Zr2Ta2C3Si (Imm2)

The starting structure is that of TaC (Fm-3m), with 1/4 of the C replaced by Si and 1/2 of the Ta replaced by Zr in one ordered arrangement.

Method
r2SCAN: meta-GGA DFT (our DFT code), gave the structure
PBEsol: plane-wave DFT (our DFT code), relaxed for itself
PET-MAD-S 1.6: machine-learned potential, relaxed for itself

Computing times, on virtual CPUs of a shared Intel Xeon server
Method | k-points | One run
r2SCAN (our DFT code) | 10×10×10 | 2.8 min on 2 CPUs
r2SCAN (GPAW) | 10×10×10 | not given
PBEsol (our DFT code) | 10×10×10 | 3.2 min on 1 CPU
r2SCAN+SOC (our DFT code) | 10×10×10 | 5.9 min on 2 CPUs
HSE06 (our DFT code) | 8×8×8 | 3.2 min on 6 CPUs
PET-MAD-S 1.6 | n/a | under 1 s on 1 CPU
One run is the wall time to compute the 8-atom cell from scratch, at fixed geometry with those k-points, plus any analysis of its bands, orbitals and charges, which differs between methods.

The formation energy's elemental references include diamond-cubic C. The density of states is a broadened average over interpolated bands, and can be 20% or more from the value at the Fermi level itself.

Structure
The crystal is orthorhombic, Imm2 (No. 44), with a = 4.758 Å, b = 4.782 Å, c = 9.482 Å. Its sites are C 2b (0, 1/2, 0.493), 2a (0, 0, 0.756), 2b (0, 1/2, 0.001); Si 2a (0, 0, 0.244); Zr 2a (0, 0, 0.517), 2b (1/2, 0, 0.253); Ta 2a (0, 0, 0.980), 2b (0, 1/2, 0.256).

Properties
Formation energy (eV/atom): r2SCAN gives −0.504, PBEsol gives −0.450, PET-MAD-S 1.6 gives −0.537
Volume per atom (Å³): r2SCAN gives 13.48, PBEsol gives 13.18, PET-MAD-S 1.6 gives 13.48
Bulk modulus (GPa): PBEsol gives 226, PET-MAD-S 1.6 gives 221
Density of states at E_F (states/eV per atom): r2SCAN gives 0.27, PBEsol gives 0.27
Shear modulus (GPa): PBEsol gives 139, PET-MAD-S 1.6 gives 76
Debye temperature from elasticity (K): PBEsol gives 532, PET-MAD-S 1.6 gives 400

It has no band gap in r2SCAN, and the states at the Fermi level are mainly Ta d and Zr d. It has none in HSE06 either.

Stability
At 0 K, PBEsol finds an imaginary vibration in a supercell of 512 atoms, which may only come from too few k-points.